Relaxed structures: MnFe2SiGe

The Si and Ge atoms of MnFe2SiGe were arranged in different patterns on the sites that they share. All patterns used one cell of 20 atoms with 8 of these sites, and the atoms and the lattice relaxed.

MnFe2SiGe (P2/m), spin-polarized, relaxed in r2SCAN:
{"group": "P2/m", "cell": {"a": 6.573, "b": 3.952, "c": 10.256, "beta": 90.11}, "sites": [["Fe", "1e", 0.5, 0.5, 0], ["Fe", "1h", 0.5, 0.5, 0.5], ["Fe", "2n", 0.1705, 0.5, 0.3866], ["Fe", "2n", 0.1854, 0.5, 0.8631], ["Fe", "2n", 0.4895, 0.5, 0.2583], ["Ge", "2m", 0.3834, 0, 0.868], ["Ge", "2n", 0.178, 0.5, 0.1235], ["Mn", "1a", 0, 0, 0], ["Mn", "1c", 0, 0, 0.5], ["Mn", "2m", 0.0002, 0, 0.2522], ["Si", "2m", 0.369, 0, 0.3831], ["Si", "2n", 0.1858, 0.5, 0.6256]]}

MnFe2SiGe (P2/m), spin-polarized, relaxed in PBEsol:
{"group": "P2/m", "cell": {"a": 6.608, "b": 3.792, "c": 9.798, "beta": 90.21}, "sites": [["Fe", "1e", 0.5, 0.5, 0], ["Fe", "1h", 0.5, 0.5, 0.5], ["Fe", "2n", 0.1632, 0.5, 0.6186], ["Fe", "2n", 0.1701, 0.5, 0.131], ["Fe", "2n", 0.4942, 0.5, 0.7432], ["Ge", "2m", 0.381, 0, 0.1317], ["Ge", "2n", 0.1883, 0.5, 0.8742], ["Mn", "1a", 0, 0, 0], ["Mn", "1c", 0, 0, 0.5], ["Mn", "2m", 0.0016, 0, 0.2533], ["Si", "2m", 0.3709, 0, 0.6161], ["Si", "2n", 0.1923, 0.5, 0.3756]]}

MnFe2SiGe (Pmma), spin-polarized, relaxed in r2SCAN:
{"group": "Pmma", "cell": {"a": 5.136, "b": 3.895, "c": 6.646}, "sites": [["Fe", "2b", 0, 0.5, 0], ["Fe", "2f", 0.25, 0.5, 0.3132], ["Ge", "2f", 0.25, 0.5, 0.6802], ["Mn", "2c", 0, 0, 0.5], ["Si", "2e", 0.25, 0, 0.1242]]}

MnFe2SiGe (Pmma), spin-polarized, relaxed in PBEsol:
{"group": "Pmma", "cell": {"a": 4.932, "b": 3.731, "c": 6.668}, "sites": [["Fe", "2b", 0, 0.5, 0], ["Fe", "2f", 0.25, 0.5, 0.3263], ["Ge", "2f", 0.25, 0.5, 0.6897], ["Mn", "2c", 0, 0, 0.5], ["Si", "2e", 0.25, 0, 0.1205]]}

MnFe2SiGe (Pm), spin-polarized, relaxed in PBEsol:
{"group": "Pm", "cell": {"a": 6.61, "b": 3.793, "c": 9.796, "beta": 90.04}, "sites": [["Fe", "1b", 0.1615, 0.5, 0.3823], ["Fe", "1b", 0.1684, 0.5, 0.8747], ["Fe", "1b", 0.4941, 0.5, 0.5], ["Fe", "1b", 0.4967, 0.5, 0.2564], ["Fe", "1b", 0.4984, 0.5, 0.75], ["Fe", "1b", 0.5038, 0.5, 0.0074], ["Fe", "1b", 0.826, 0.5, 0.1339], ["Fe", "1b", 0.8383, 0.5, 0.6215], ["Ge", "1a", 0.3795, 0, 0.8812], ["Ge", "1a", 0.624, 0, 0.6219], ["Ge", "1b", 0.1868, 0.5, 0.1288], ["Ge", "1b", 0.8098, 0.5, 0.8765], ["Mn", "1a", 0.0025, 0, 0.5021], ["Mn", "1a", 0.0053, 0, 0.7508], ["Mn", "1a", 0.9928, 0, 0.0042], ["Mn", "1a", 0.9932, 0, 0.2554], ["Si", "1a", 0.3696, 0, 0.3756], ["Si", "1a", 0.6221, 0, 0.1378], ["Si", "1b", 0.1904, 0.5, 0.6274], ["Si", "1b", 0.8059, 0.5, 0.3783]]}

MnFe2SiGe (Pmm2), spin-polarized, relaxed in r2SCAN:
{"group": "Pmm2", "cell": {"a": 3.977, "b": 10.213, "c": 6.559}, "sites": [["Fe", "1c", 0.5, 0, 0.8354], ["Fe", "1d", 0.5, 0.5, 0.8169], ["Fe", "2h", 0.5, 0.1207, 0.512], ["Fe", "2h", 0.5, 0.236, 0.172], ["Fe", "2h", 0.5, 0.3712, 0.5005], ["Ge", "1b", 0, 0.5, 0.6193], ["Ge", "1d", 0.5, 0.5, 0.1812], ["Ge", "2g", 0, 0.2429, 0.378], ["Mn", "2g", 0, 0.1245, 0.9961], ["Mn", "2g", 0, 0.3736, 0.9969], ["Si", "1a", 0, 0, 0.6351], ["Si", "1c", 0.5, 0, 0.1915], ["Si", "2h", 0.5, 0.2515, 0.8203]]}

MnFe2SiGe (Pmm2), spin-polarized, relaxed in PBEsol:
{"group": "Pmm2", "cell": {"a": 3.821, "b": 9.757, "c": 6.588}, "sites": [["Fe", "1c", 0.5, 0, 0.841], ["Fe", "1d", 0.5, 0.5, 0.8346], ["Fe", "2h", 0.5, 0.1216, 0.507], ["Fe", "2h", 0.5, 0.2438, 0.1621], ["Fe", "2h", 0.5, 0.372, 0.5029], ["Ge", "1b", 0, 0.5, 0.6247], ["Ge", "1d", 0.5, 0.5, 0.1918], ["Ge", "2g", 0, 0.2434, 0.3769], ["Mn", "2g", 0, 0.1239, 0.9981], ["Mn", "2g", 0, 0.3729, 0.9968], ["Si", "1a", 0, 0, 0.6342], ["Si", "1c", 0.5, 0, 0.1948], ["Si", "2h", 0.5, 0.249, 0.8112]]}
